Relaxed structures: MoO3

In MoO3, every O atom was replaced by S or Se. Each began in the structure of MoO3, and the atoms and the lattice relaxed within its symmetry.

MoO3 (Pnna), relaxed in r2SCAN+SOC (our DFT code):
{"group": "Pnna", "cell": {"a": 5.617, "b": 7.158, "c": 5.45}, "sites": [["Mo", "4d", 0.1669, 0.25, 0.25], ["O", "4c", 0.25, 0, 0.1801], ["O", "8e", 0.025, 0.7111, 0.9923]]}

MoO3 (Pnna), relaxed in HSEsol (our DFT code):
{"group": "Pnna", "cell": {"a": 5.547, "b": 7.154, "c": 5.45}, "sites": [["Mo", "4d", 0.1666, 0.25, 0.25], ["O", "4c", 0.25, 0, 0.2013], ["O", "8e", 0.0263, 0.7232, 0.9918]]}

MoO3 (Pnna), relaxed in LDA (SIESTA):
{"group": "Pnna", "cell": {"a": 5.466, "b": 7.068, "c": 5.222}, "sites": [["Mo", "4d", 0.1778, 0.25, 0.25], ["O", "4c", 0.25, 0, 0.1497], ["O", "8e", 0.0246, 0.696, 0.0002]]}

MoS3 (Imma), relaxed in HSEsol (our DFT code):
{"group": "Imma", "cell": {"a": 6.77, "b": 7.953, "c": 5.465}, "sites": [["Mo", "4a", 0, 0, 0], ["S", "4e", 0, 0.25, 0.789], ["S", "8g", 0.25, 0.1178, 0.25]]}

MoSe3 (Imma), relaxed in r2SCAN+SOC (our DFT code):
{"group": "Imma", "cell": {"a": 7.093, "b": 8.622, "c": 6.009}, "sites": [["Mo", "4a", 0, 0, 0], ["Se", "4e", 0, 0.25, 0.7937], ["Se", "8g", 0.25, 0.1056, 0.25]]}

MoSe3 (Imma), relaxed in HSEsol (our DFT code):
{"group": "Imma", "cell": {"a": 7.015, "b": 8.467, "c": 5.844}, "sites": [["Mo", "4a", 0, 0, 0], ["Se", "4e", 0, 0.25, 0.7843], ["Se", "8g", 0.25, 0.1074, 0.25]]}
